Relaxed structures: NiZnSb

Superlattices of NiZnSb and GaZnSb were built with (001) interfaces. Each has n planes of Ni and then n of Ga, and n was varied. Indices refer to the conventional cell of the ordered crystal (F-43m). Each stands free: its atoms and lattice relaxed, so the two kinds of layer share one in-plane lattice. The two pure crystals are given unstrained, in the same structure.

GaNiZn2Sb2 (P-4m2), 1 + 1 superlattice, unstable to distortion according to a learned potential, relaxed in PBEsol (VASP):
{"group": "P-4m2", "cell": {"a": 4.239, "c": 6.483}, "sites": [["Ga", "1a", 0, 0, 0], ["Ni", "1c", 0.5, 0.5, 0.5], ["Sb", "2g", 0, 0.5, 0.2707], ["Zn", "2g", 0, 0.5, 0.7118]]}

GaNiZn2Sb2 (P-4m2), 2 + 2 superlattice, unstable to distortion according to a learned potential, relaxed in PBEsol (VASP):
{"group": "P-4m2", "cell": {"a": 4.144, "c": 13.656}, "sites": [["Ga", "2g", 0, 0.5, 0.1446], ["Ni", "2g", 0, 0.5, 0.6092], ["Sb", "1b", 0.5, 0.5, 0], ["Sb", "1c", 0.5, 0.5, 0.5], ["Sb", "2e", 0, 0, 0.2839], ["Zn", "1a", 0, 0, 0], ["Zn", "1d", 0, 0, 0.5], ["Zn", "2f", 0.5, 0.5, 0.2873]]}
